Computed properties of Ba3NAs (P63/mmc)

Ba3NAs was built from Ba3NSb (P63/mmc) by replacing Sb by As.

Our DFT code relaxed the cell in HSE06, with our DFT code's soft PAW datasets, plane waves to 420 eV, Gaussian smearing of 0.02 eV. A copy was also relaxed with r2SCAN (our DFT code), r2SCAN+SOC (our DFT code) and the machine-learned potential PET-OMAD-S+D3(BJ).

Computing times, on virtual CPUs of a shared AMD EPYC server
Method | k-points | One run
HSE06 (our DFT code) | 4×4×4 | 66 s on 2 CPUs
HSE06 (VASP) | 3×3×3 | not given
r2SCAN (our DFT code) | 4×4×4 | 26 s on 1 CPU
r2SCAN+SOC (our DFT code) | 4×4×4 | 42 s on 2 CPUs
HISS (our DFT code) | 3×3×3 | 43 s on 2 CPUs
PET-OMAD-S+D3(BJ) | n/a | under 1 s on 1 CPU
One run is the wall time to compute the 10-atom cell from scratch, at fixed geometry with those k-points, plus any analysis of its bands, orbitals and charges, which differs between methods. Semilocal runs correct the energies, forces and stresses of HSE06 (VASP) and HISS (our DFT code) for a coarse k-mesh, and a single run's time leaves them out.

A machine-learned potential finds that this structure, once disturbed, distorts and gains at least 23 meV per atom.

{"space_group": "P63/mmc (No. 194)", "abc_angstrom": [7.343, 7.343, 6.553], "angles": [90, 90, 120], "sites": [["N", "2a", 0, 0, 0], ["As", "2d", 0.6667, 0.3333, 0.25], ["Ba", "6h", 0.1626, 0.3253, 0.25]]}

Ba has 4 As at 3.67 to 3.93 and 2 N at 2.64 Å.

At 0 K, PBEsol in our DFT code finds it unstable against strain.

Property | HSE06 | r2SCAN | r2SCAN+SOC | PET-OMAD-S+D3(BJ)
Band gap (eV) | 1.53 | 1.13 | 1.08 | n/a
Formation energy (eV/atom) | −0.873 | −1.020 | −1.021 | −0.898
Volume per atom (Å³) | 30.60 | 30.53 | 30.53 | 27.90
Harmonic-mean electron mass (m_e) | n/a | 0.357 | 0.347 | n/a
Harmonic-mean hole mass (m_e) | n/a | 0.30 | 0.28 | n/a
Highest TO phonon at Γ (cm⁻¹) | n/a | n/a | n/a | 490

In HSE06 the gap is direct; the valence edge is mainly N p and As p; the conduction edge is mainly Ba d. Local-orbital rev-vdW-DF2 in the program CP2K disagrees on the band gap, giving 0.58 eV.